Relaxed structures: MoIr5

Films of MoIr5 were cut with (010), (100) or (110) faces. Each has the bulk's composition, and bare surfaces. Indices refer to the conventional cell of the ordered crystal (C2/m). On the cubic axes of the simpler crystal in which Mo and Ir aren't told apart, (010) is of the type {100}, (100) is of the type {110} and (110) is of the type {311}. The in-plane lattice was held at the bulk's, and all atoms relaxed.

The (100) surface of MoIr5 (C2/m), 12.2 Å film, relaxed in r2SCAN:
18
Lattice="3.8529 0 0 0 5.4537 0 0 0 23.8933" pbc="T T F"
Ir 0 2.732 6.589
Ir 0 5.415 6.599
Mo 1.926 4.075 7.767
Ir 1.926 1.353 7.883
Ir 0 2.705 9.221
Ir 0 5.407 9.16
Ir 1.926 1.372 10.638
Ir 1.926 4.071 10.583
Mo 0 2.707 11.947
Ir 0 5.434 11.947
Ir 1.926 1.344 13.31
Ir 1.926 4.043 13.255
Ir 0 0.008 14.734
Ir 0 2.71 14.672
Ir 1.926 4.062 16.01
Mo 1.926 1.34 16.126
Ir 0 0 17.294
Ir 0 2.683 17.304

The (100) surface of MoIr5 (C2/m), 12.2 Å film, relaxed in PBEsol:
18
Lattice="3.8393 0 0 0 5.431 0 0 0 23.8933" pbc="T T F"
Ir 0 2.723 6.614
Ir 0 5.397 6.623
Mo 1.92 4.061 7.791
Ir 1.92 1.347 7.894
Ir 0 2.696 9.238
Ir 0 5.389 9.183
Ir 1.92 1.363 10.637
Ir 1.92 4.053 10.589
Mo 0 2.696 11.947
Ir 0 5.412 11.947
Ir 1.92 1.339 13.304
Ir 1.92 4.029 13.256
Ir 0 0.004 14.71
Ir 0 2.696 14.655
Ir 1.92 4.045 15.999
Mo 1.92 1.331 16.102
Ir 0 2.669 17.279
Ir 0 5.427 17.27

The (110) surface of MoIr5 (C2/m), 10.4 Å film, relaxed in r2SCAN:
18
Lattice="5.4537 -0.0006 0 -1.3737 4.5315 0 0 0 22.2999" pbc="T T F"
Ir 1.357 0.331 6.625
Ir 4.102 0.329 6.613
Ir 1.354 2.901 7.682
Mo 4.085 2.931 7.69
Ir -0.016 0.862 8.83
Ir 2.751 0.892 8.797
Ir -0.038 3.262 9.972
Ir 2.725 3.287 9.994
Ir 1.354 1.25 11.15
Mo 4.08 1.249 11.15
Ir 4.063 3.743 12.306
Ir 1.372 3.768 12.328
Ir -0.044 1.607 13.503
Ir 2.723 1.637 13.47
Ir -0.02 4.129 14.618
Mo 2.703 4.099 14.61
Ir 1.35 2.168 15.675
Ir 4.058 2.17 15.687

The (110) surface of MoIr5 (C2/m), 10.4 Å film, relaxed in PBEsol:
18
Lattice="5.431 0 0 -1.3674 4.5116 0 0 0 22.2999" pbc="T T F"
Ir 1.351 0.345 6.643
Ir 4.086 0.341 6.633
Ir 1.348 2.885 7.69
Mo 4.066 2.913 7.688
Ir -0.014 0.858 8.845
Ir 2.738 0.883 8.814
Ir -0.037 3.255 9.974
Ir 2.712 3.278 9.995
Ir 1.348 1.244 11.15
Mo 4.064 1.244 11.15
Ir 1.366 3.746 12.326
Ir 4.048 3.723 12.305
Ir -0.041 1.605 13.486
Ir 2.71 1.63 13.454
Ir -0.02 4.115 14.61
Mo 2.694 4.087 14.612
Ir 1.346 2.144 15.657
Ir 4.042 2.148 15.667
